Relaxed structures: Ba6PdAu2Ag

One point defect at a time was put into Ba6PdAu2Ag: Au vacancy (next to 1 Ag and 6 Ba); Au vacancy (next to 6 Ba and 1 Pd); Ag-on-Au antisite (next to 6 Ba and 1 Pd). The perfect cell has 30 atoms. Its lattice was held, and the atoms relaxed.

Ba6PdAu2Ag (R3), relaxed in PBEsol:
{"group": "R3", "cell": {"a": 7.983, "c": 21.578}, "sites": [["Ag", "3a", 0, 0, 0.5959], ["Au", "3a", 0, 0, 0.2374], ["Au", "3a", 0, 0, 0.7316], ["Ba", "9b", 0.006, 0.3675, 0.6663], ["Ba", "9b", 0.0138, 0.6748, 0.4947], ["Pd", "3a", 0, 0, 0.0946]]}

A neutral Au vacancy (next to 1 Ag and 6 Ba) in Ba6PdAu2Ag (R3), 30-atom cell, relaxed in PBEsol:
29
Lattice="-3.9913 -6.9131 0 3.9913 -6.9131 0 0 0 21.5783" pbc="T T T"
Ba -1.108 -11.62 0.048
Ba 2.635 -8.976 0.048
Ba -1.527 -7.056 0.048
Au 0 -4.609 1.445
Pd 0 0 2.101
Ba 1.224 -6.882 3.495
Ba -2.581 -4.532 3.495
Ba 1.357 -2.412 3.495
Au 0 0 5.09
Ag 0 -9.217 5.664
Ba -1.447 -6.693 7.165
Ba 2.528 -4.82 7.165
Ba -1.081 -2.314 7.165
Au 0 -9.217 8.577
Pd 0 -4.609 9.07
Ba 1.338 -11.417 10.647
Ba -2.574 -9.276 10.647
Ba 1.236 -6.959 10.647
Au 0 -4.609 12.462
Ag 0 0 12.492
Ba -1.341 -11.442 14.333
Ba 2.597 -9.267 14.333
Ba -1.256 -6.943 14.333
Pd 0 -9.217 16.146
Ba 1.349 -11.416 17.94
Ba -2.579 -9.287 17.94
Ba 1.229 -6.95 17.94
Au 0 -9.217 19.781
Ag 0 -4.609 20.069

A neutral Au vacancy (next to 6 Ba and 1 Pd) in Ba6PdAu2Ag (R3), 30-atom cell, relaxed in PBEsol:
29
Lattice="-3.9913 -6.9131 0 3.9913 -6.9131 0 0 0 21.5783" pbc="T T T"
Au 0 -4.609 1.448
Pd 0 0 1.817
Ba 1.354 -6.844 3.457
Ba -2.613 -4.664 3.457
Ba 1.259 -2.318 3.457
Ag 0 -9.217 5.534
Ba -1.304 -6.722 7.241
Ba 2.482 -4.681 7.241
Ba -1.178 -2.423 7.241
Au 0 -9.217 8.689
Pd 0 -4.609 9.233
Ba 1.242 -11.513 10.696
Ba -2.609 -9.145 10.696
Ba 1.367 -6.994 10.696
Au 0 -4.609 12.325
Ag 0 0 12.873
Ba -1.416 -11.282 14.378
Ba 2.496 -9.411 14.378
Ba -1.08 -6.959 14.378
Au 0 0 15.78
Pd 0 -9.217 16.437
Ba 1.424 -6.854 17.86
Ba -2.657 -4.719 17.86
Ba 1.233 -2.253 17.86
Au 0 -9.217 19.475
Ag 0 -4.609 20.018
Ba -1.112 -11.532 21.541
Ba 2.56 -9.023 21.541
Ba -1.448 -7.097 21.541

A neutral Ag-on-Au antisite (next to 6 Ba and 1 Pd) in Ba6PdAu2Ag (R3), 30-atom cell, relaxed in PBEsol:
30
Lattice="-3.9913 -6.9131 0 3.9913 -6.9131 0 0 0 21.5783" pbc="T T T"
Au 0 -4.609 1.36
Pd 0 0 2.097
Ba 1.174 -6.876 3.448
Ba -2.55 -4.492 3.448
Ba 1.376 -2.459 3.448
Ag 0 0 5.029
Ag 0 -9.217 5.669
Ba -1.389 -6.672 7.211
Ba 2.481 -4.78 7.211
Ba -1.092 -2.374 7.211
Au 0 -9.217 8.612
Pd 0 -4.609 9.265
Ba 1.232 -11.487 10.691
Ba -2.581 -9.15 10.691
Ba 1.349 -7.016 10.691
Au 0 -4.609 12.316
Ag 0 0 12.87
Ba -1.422 -11.282 14.383
Ba 2.499 -9.417 14.383
Ba -1.077 -6.953 14.383
Au 0 0 15.786
Pd 0 -9.217 16.428
Ba 1.411 -6.857 17.868
Ba -2.653 -4.706 17.868
Ba 1.242 -2.263 17.868
Au 0 -9.217 19.509
Ag 0 -4.609 20.042
Ba -1.065 -11.575 21.566
Ba 2.574 -8.961 21.566
Ba -1.509 -7.116 21.566
